Magnetic moments of ErNd2Ni3Ga8 (Immm)

The starting structure is that of Er3Ag3Ga8 (Immm), with the Er on one of its sites replaced by Nd, and Ag replaced by Ni.

Method
VASP relaxed the atoms and the lattice in PBE, with PBE PAW potentials (Ni_pv, Ga_d, Nd_3, Er_3), a 520 eV cutoff, Gaussian smearing of 0.1 eV and 7×7×7 k-points along the computed cell's own vectors. The spins are collinear and spin–orbit coupling is left out, so no moment has an orbital part. An atom's moment is the part within a sphere round it, so the atoms' moments needn't add up to the cell's.

Computing times, on virtual CPUs of a shared server
Method | k-points | Work | Runs | Total CPU time
PBE (VASP) | 7×7×7 | 1 cell of 14 atoms, relaxed | 6 | 18 h
A total includes any relaxation, mostly from another method's geometry, and further runs for band edges, spin states, other properties or references, whose cells and meshes can differ.

The 4f electrons of Nd are frozen in the core, as in Nd³⁺, so no computed moment includes theirs. By Hund's rules the free ion has 3.27 μB, from spin and orbit together, and a crystal's field can lower that. The 4f electrons of Er are frozen in the core, as in Er³⁺, so no computed moment includes theirs. By Hund's rules the free ion has 9 μB, from spin and orbit together, and a crystal's field can lower that. The PBE formation energy is against the pure elements, each relaxed by the same method, and has no fitted corrections. In a test on known compounds, such values lay typically 0.05 eV per atom from measured enthalpies, and over 0.18 in one case of ten. It doesn't show whether the crystal is stable against other compounds.

Structure
The crystal is orthorhombic (Immm). Its 14-atom cell in fractional coordinates:
a, b, c = 4.242, 8.069, 8.069 Å; α, β, γ = 81.87°, 74.76°, 105.24°
Ni 0.5 0 0
Ni 0.7877 0.7877 0.2123
Ni 0.2123 0.2123 0.7877
Ga 0.7141 0.0955 0.6674
Ga 0.2859 0.9045 0.3326
Ga 0.2859 0.6674 0.0955
Ga 0.7141 0.3326 0.9045
Ga 0.6339 0.7927 0.5249
Ga 0.3661 0.2073 0.4751
Ga 0.3661 0.5249 0.7927
Ga 0.6339 0.4751 0.2073
Nd 0 0.183 0.183
Nd 0 0.817 0.817
Er 0 0.5 0.5

Spin moments in μB, without the 4f electrons of Nd and Er, in the same order of atoms:
PBE: 0.00 0.00 0.00 0.00 0.00 0.00 0.00 0.00 0.00 0.00 0.00 0.00 0.00 0.00

Results
Property | Method and value
Net spin moment of the 14-atom cell, without the 4f electrons of Nd and Er | PBE gives 0.00 μB
Formation energy | PBE gives −0.549 eV/atom
Volume | PBE gives 17.89 Å³ per atom

In PBE the state given has no atom with a moment of 0.1 μB or more, and no gap or one of under 0.1 eV. Its spins started with sizes of 1.5 μB on Ni. The crystal was first relaxed from a start with parallel spins, and two other patterns of signs were then tried at that geometry. Both ended with much the same moments as the first. An order that wasn't tried may lie lower. The relaxation kept the symmetry of the atoms and their starting spins. Any distortions of under 0.02 Å were then averaged out.